Orthorhombic Na4AgAu3Te2Se2 from first principles

This crystal was modelled from NaCuSe (P4/nmm) by replacing Cu by Ag, then making a 1 + 1 superlattice of Se and Te (001) planes, then replacing 75% of the Ag by Au in an ordered pattern.

Structure relaxed by PBEsol in our DFT code. Also run on that structure: the hybrid HSE06 (VASP). Relaxed separately: r2SCAN (our DFT code).

Computing times, on virtual CPUs of a shared Intel Xeon (Granite Rapids) server
Method | k-points | One run
PBEsol (our DFT code) | 4×4×4 | 2.9 min on 1 CPU
r2SCAN (our DFT code) | 4×4×4 | 56 s on 1 CPU
HSE06 (VASP) | 2×2×2 | not given
One run is the wall time to compute the 12-atom cell from scratch, at fixed geometry with those k-points, plus any analysis of its bands, orbitals and charges, which differs between methods.

A machine-learned potential finds that this structure, once disturbed, distorts and gains at least 81 meV per atom. Spin-orbit coupling is left out of the properties listed below, though the crystal holds Te.

The crystal is orthorhombic (Fmm2). Its primitive cell in POSCAR format:
Na4AgAu3Te2Se2
1.0
-4.3404 4.3372 0
-4.3404 -4.3372 0
4.3404 0 7.2703
Na Au Ag Te Se
4 3 1 2 2
Direct
0.8358 0.8459 0.1818
0.3459 0.3358 0.1818
0.6724 0.1724 0.8355
0.1631 0.6631 0.8355
0.2464 0.2464 0.4928
0.7464 0.7464 0.4928
0.7497 0.2497 0.4995
0.2426 0.7426 0.4853
0.1272 0.1199 0.7471
0.6199 0.6272 0.7471
0.3748 0.8748 0.2505
0.8757 0.3757 0.2505

At 0 K, PBEsol finds it unstable, with imaginary vibration at the zone centre (down to 54i cm⁻¹).

Property | Method and value
Band gap (eV) | PBEsol gives 0.00, HSE06 gives 0.31, r2SCAN gives 0.00
Formation energy (eV/atom) | PBEsol gives −0.442, r2SCAN gives −0.559
Volume per atom (Å³) | PBEsol gives 22.81, r2SCAN gives 23.39

It has no band gap in PBEsol. The machine-learned potential PET-MAD-S 1.6 has no result, as it relaxes the crystal to another structure.